Relaxed structures: MgHgPb2As4

Biaxial strain was applied to MgHgPb2As4 in the (001) plane. Positive strain is tensile. The atoms and the rest of the lattice relaxed, so that the only stress is the imposed one.

MgHgPb2As4 (I-4), relaxed in TM (VASP):
{"group": "I-4", "cell": {"a": 6.164, "c": 12.314}, "sites": [["As", "8g", 0.2379, 0.7527, 0.8762], ["Hg", "2d", 0, 0.5, 0.75], ["Mg", "2a", 0, 0, 0], ["Pb", "2b", 0, 0, 0.5], ["Pb", "2c", 0, 0.5, 0.25]]}

MgHgPb2As4 (I-4), -0.5% biaxial strain in the (001) plane, relaxed in r2SCAN (VASP):
{"group": "I-4", "cell": {"a": 6.163, "c": 12.447}, "sites": [["As", "8g", 0.2381, 0.7529, 0.8762], ["Hg", "2d", 0, 0.5, 0.75], ["Mg", "2a", 0, 0, 0], ["Pb", "2b", 0, 0, 0.5], ["Pb", "2c", 0, 0.5, 0.25]]}

MgHgPb2As4 (I-4), -0.5% biaxial strain in the (001) plane, relaxed in PBEsol (Quantum ESPRESSO):
{"group": "I-4", "cell": {"a": 6.14, "c": 12.417}, "sites": [["As", "8g", 0.2372, 0.7515, 0.8757], ["Hg", "2d", 0, 0.5, 0.75], ["Mg", "2a", 0, 0, 0], ["Pb", "2b", 0, 0, 0.5], ["Pb", "2c", 0, 0.5, 0.25]]}

MgHgPb2As4 (I-4), -0.5% biaxial strain in the (001) plane, relaxed in TM (VASP):
{"group": "I-4", "cell": {"a": 6.133, "c": 12.394}, "sites": [["As", "8g", 0.2374, 0.7528, 0.8762], ["Hg", "2d", 0, 0.5, 0.75], ["Mg", "2a", 0, 0, 0], ["Pb", "2b", 0, 0, 0.5], ["Pb", "2c", 0, 0.5, 0.25]]}

MgHgPb2As4 (I-4), +0.5% biaxial strain in the (001) plane, relaxed in r2SCAN (VASP):
{"group": "I-4", "cell": {"a": 6.225, "c": 12.298}, "sites": [["As", "8g", 0.2389, 0.7527, 0.8763], ["Hg", "2d", 0, 0.5, 0.75], ["Mg", "2a", 0, 0, 0], ["Pb", "2b", 0, 0, 0.5], ["Pb", "2c", 0, 0.5, 0.25]]}

MgHgPb2As4 (I-4), +0.5% biaxial strain in the (001) plane, relaxed in PBEsol (Quantum ESPRESSO):
{"group": "I-4", "cell": {"a": 6.202, "c": 12.262}, "sites": [["As", "8g", 0.238, 0.7511, 0.8757], ["Hg", "2d", 0, 0.5, 0.75], ["Mg", "2a", 0, 0, 0], ["Pb", "2b", 0, 0, 0.5], ["Pb", "2c", 0, 0.5, 0.25]]}

MgHgPb2As4 (I-4), +0.5% biaxial strain in the (001) plane, relaxed in TM (VASP):
{"group": "I-4", "cell": {"a": 6.195, "c": 12.229}, "sites": [["As", "8g", 0.2383, 0.7526, 0.8762], ["Hg", "2d", 0, 0.5, 0.75], ["Mg", "2a", 0, 0, 0], ["Pb", "2b", 0, 0, 0.5], ["Pb", "2c", 0, 0.5, 0.25]]}

MgHgPb2As4 (I-4), +1% biaxial strain in the (001) plane, relaxed in r2SCAN (VASP):
{"group": "I-4", "cell": {"a": 6.256, "c": 12.223}, "sites": [["As", "8g", 0.2393, 0.7526, 0.8763], ["Hg", "2d", 0, 0.5, 0.75], ["Mg", "2a", 0, 0, 0], ["Pb", "2b", 0, 0, 0.5], ["Pb", "2c", 0, 0.5, 0.25]]}

MgHgPb2As4 (I-4), +1% biaxial strain in the (001) plane, relaxed in PBEsol (Quantum ESPRESSO):
{"group": "I-4", "cell": {"a": 6.233, "c": 12.184}, "sites": [["As", "8g", 0.2384, 0.751, 0.8758], ["Hg", "2d", 0, 0.5, 0.75], ["Mg", "2a", 0, 0, 0], ["Pb", "2b", 0, 0, 0.5], ["Pb", "2c", 0, 0.5, 0.25]]}

MgHgPb2As4 (I-4), +1% biaxial strain in the (001) plane, relaxed in TM (VASP):
{"group": "I-4", "cell": {"a": 6.226, "c": 12.146}, "sites": [["As", "8g", 0.2387, 0.7525, 0.8763], ["Hg", "2d", 0, 0.5, 0.75], ["Mg", "2a", 0, 0, 0], ["Pb", "2b", 0, 0, 0.5], ["Pb", "2c", 0, 0.5, 0.25]]}

MgHgPb2As4 (I-4), +1% biaxial strain in the (001) plane, other dimensions held, relaxed in r2SCAN (VASP):
{"group": "I-4", "cell": {"a": 6.256, "c": 12.376}, "sites": [["As", "8g", 0.2393, 0.7525, 0.8762], ["Hg", "2d", 0, 0.5, 0.75], ["Mg", "2a", 0, 0, 0], ["Pb", "2b", 0, 0, 0.5], ["Pb", "2c", 0, 0.5, 0.25]]}

MgHgPb2As4 (I-4), +1% biaxial strain in the (001) plane, other dimensions held, relaxed in PBEsol (Quantum ESPRESSO):
{"group": "I-4", "cell": {"a": 6.233, "c": 12.339}, "sites": [["As", "8g", 0.2384, 0.7508, 0.8756], ["Hg", "2d", 0, 0.5, 0.75], ["Mg", "2a", 0, 0, 0], ["Pb", "2b", 0, 0, 0.5], ["Pb", "2c", 0, 0.5, 0.25]]}

MgHgPb2As4 (I-4), +1% biaxial strain in the (001) plane, other dimensions held, relaxed in TM (VASP):
{"group": "I-4", "cell": {"a": 6.226, "c": 12.313}, "sites": [["As", "8g", 0.2386, 0.7524, 0.8761], ["Hg", "2d", 0, 0.5, 0.75], ["Mg", "2a", 0, 0, 0], ["Pb", "2b", 0, 0, 0.5], ["Pb", "2c", 0, 0.5, 0.25]]}
